Relaxed structures: Ni

One point defect at a time was put into strained Ni: Ni vacancy; N interstitial; H interstitial. The perfect cell has 27 atoms. Its lattice was held, and the atoms relaxed.

Ni (R-3m), under +1.6% of biaxial strain in the (111) plane, spin-polarized, relaxed in PBE (Quantum ESPRESSO):
{"group": "R-3m", "cell": {"a": 2.526, "c": 6.031}, "sites": [["Ni", "3a", 0, 0, 0]]}

A neutral Ni vacancy in Ni (R-3m), under +1.6% of biaxial strain in the (111) plane, 27-atom cell, spin-polarized, relaxed in PBE (Quantum ESPRESSO):
{"group": "R-3m", "cell": {"a": 7.579, "c": 18.092}, "sites": [["Ni", "6c", 0, 0, 0.3333], ["Ni", "18f", 0, 0.3308, 0], ["Ni", "18h", 0.1096, 0.5548, 0.2225], ["Ni", "18h", 0.1099, 0.2198, 0.8902], ["Ni", "18h", 0.1109, 0.2218, 0.2222]]}

A neutral N interstitial in Ni (R-3m), under +1.6% of biaxial strain in the (111) plane, 27-atom cell, spin-polarized, relaxed in PBE (Quantum ESPRESSO):
{"group": "R-3m", "cell": {"a": 7.579, "c": 18.092}, "sites": [["N", "3b", 0, 0, 0.5], ["Ni", "3a", 0, 0, 0], ["Ni", "6c", 0, 0, 0.3319], ["Ni", "18f", 0, 0.3336, 0], ["Ni", "18h", 0.1013, 0.5507, 0.224], ["Ni", "18h", 0.1083, 0.2165, 0.223], ["Ni", "18h", 0.111, 0.5555, 0.5554]]}

A neutral H interstitial in Ni (R-3m), under +1.6% of biaxial strain in the (111) plane, 27-atom cell, spin-polarized, relaxed in PBE (Quantum ESPRESSO):
{"group": "R-3m", "cell": {"a": 7.579, "c": 18.092}, "sites": [["H", "3b", 0, 0, 0.5], ["Ni", "3a", 0, 0, 0], ["Ni", "6c", 0, 0, 0.333], ["Ni", "18f", 0, 0.3336, 0], ["Ni", "18h", 0.1065, 0.5533, 0.2231], ["Ni", "18h", 0.1103, 0.2206, 0.2225], ["Ni", "18h", 0.111, 0.5555, 0.5555]]}
